Crystal record: NbAl2C2 (R-3m)

NbAl2C2 was built from TiV2C2 (R-3m) by replacing Ti by Hf, then replacing Hf by Nb, then replacing V by Al.

Method
We optimised the atoms and lattice with plane-wave r2SCAN in our DFT code, keeping the symmetry. We then ran RPA@r2SCAN (VASP) on the result. For comparison we relaxed it with the hybrid HSE06 (our DFT code) and PBEsol (our DFT code).

Computing times, on virtual CPUs of a shared AMD EPYC server
Method | k-points | One run
r2SCAN (our DFT code) | 15×15×15 | 43 s on 1 CPU
PBEsol (our DFT code) | 15×15×15 | 33 s on 1 CPU
r2SCAN+SOC (our DFT code) | 15×15×15 | 88 s on 1 CPU
OFR2 (VASP) | 15×15×15 | not given
HSE06 (our DFT code) | 12×12×12 | 22 s on 8 CPUs
RPA@r2SCAN (VASP) | n/a | not given
PBEsol+DMFT (w2dynamics) | 12×12×12 | not given
One run is the wall time to compute the 5-atom cell from scratch, at fixed geometry with those k-points, plus any analysis of its bands, orbitals and charges, which differs between methods. The RPA's time for a cell covers about twenty starts of its program, on the primitive cell and several k-meshes, which count as one run. DMFT's k-points and times are for primitive cells, which can have fewer atoms, and one run covers its bands and all the iterations of its loop.

The formation energy's elemental references include diamond-cubic C. The RPA's numerical error is about 5 meV per atom in a crystal with a clear gap and 15 in one without, or at times three times that, so it doesn't resolve smaller differences. HSE06 tends to make a metal's bands too wide and its moments too large, so a GGA is often nearer to measurement. The density of states is a broadened average over interpolated bands, and can be 20% or more from the value at the Fermi level itself.

Structure
data_NbAl2C2
_symmetry_space_group_name_H-M 'R-3m'
_symmetry_Int_Tables_number 166
_cell_length_a 3.104
_cell_length_b 3.104
_cell_length_c 21.384
_cell_angle_alpha 90
_cell_angle_beta 90
_cell_angle_gamma 120
loop_
_atom_site_label
_atom_site_fract_x
_atom_site_fract_y
_atom_site_fract_z
C1 0 0 0.3978
Nb1 0 0 0
Al1 0 0 0.2224

Properties
Property | r2SCAN | HSE06 | PBEsol | RPA@r2SCAN
Formation energy (eV/atom) | −0.262 | −0.236 | −0.202 | −0.260
Volume per atom (Å³) | 11.90 | 11.78 | 11.75 | n/a
Bulk modulus (GPa) | n/a | 182 | 176 | n/a
Density of states at E_F (states/eV per atom) | 0.25 | 0.20 | 0.26 | n/a
Shear modulus (GPa) | n/a | 112 | 105 | n/a
Debye temperature from elasticity (K) | n/a | 700 | 677 | n/a
Highest phonon at Γ (cm⁻¹) | 614 | 637 | 617 | n/a

It has no band gap in r2SCAN, and the states at the Fermi level are mainly Nb d and C p. It has none in HSE06 either. Dynamical mean-field theory (PBEsol+DMFT in w2dynamics; U = 3 eV and J = 0.48 eV on Nb d) describes the paramagnet at 600 K. Such results depend on U and J. The paramagnet is a Fermi liquid. It has a mass enhancement of 1.0 and no large unscreened d moment.

Stability
At 0 K, r2SCAN finds no imaginary vibration at the zone centre.